Monoclinic TaWMo3 from first principles

The starting structure is that of Mo (Im-3m), with 1/5 of the Mo replaced by W and 1/5 of the Mo replaced by Ta in one ordered arrangement.

The DFT code relaxed the cell in PBEsol, with the DFT code's soft PAW datasets, plane waves to 420 eV, Gaussian smearing of 0.1 eV. A copy was also relaxed with the machine-learned potential PET-OMat-S.

Computing times, on virtual CPUs of a shared Intel Xeon (Granite Rapids) server
Method | k-points | One run
PBEsol | 9×9×14 | 3.3 min on 2 CPUs
r2SCAN | 9×9×14 | 3.9 min on 1 CPU
PET-OMat-S | n/a | under 1 s on 1 CPU
One run is the wall time to compute the 5-atom cell from scratch, at fixed geometry with those k-points, plus any analysis of its bands, orbitals and charges, which differs between methods.

The density of states is a broadened average over interpolated bands, and can be 20% or more from the value at the Fermi level itself.

The crystal is monoclinic (Cm). Its primitive cell in extended XYZ format, in Å:
5
Lattice="6.4947 -2.2359 0.0055 6.4947 2.2359 0.0055 -0.3797 0 2.7201" pbc="T T T"
Mo 10.304 0 0.557
Mo 7.662 0 1.106
Mo 2.306 0 2.168
Ta 0.004 0 0.012
W 4.943 0 1.619

At 0 K, PBEsol finds no imaginary vibration at the zone centre.

Property | PBEsol | PET-OMat-S
Formation energy (eV/atom) | −0.076 | −0.074
Volume per atom (Å³) | 15.80 | 16.29
Bulk modulus (GPa) | n/a | 249
Density of states at E_F (states/eV per atom) | 0.47 | n/a
Highest phonon at Γ (cm⁻¹) | 249 | 239

It has no band gap in PBEsol.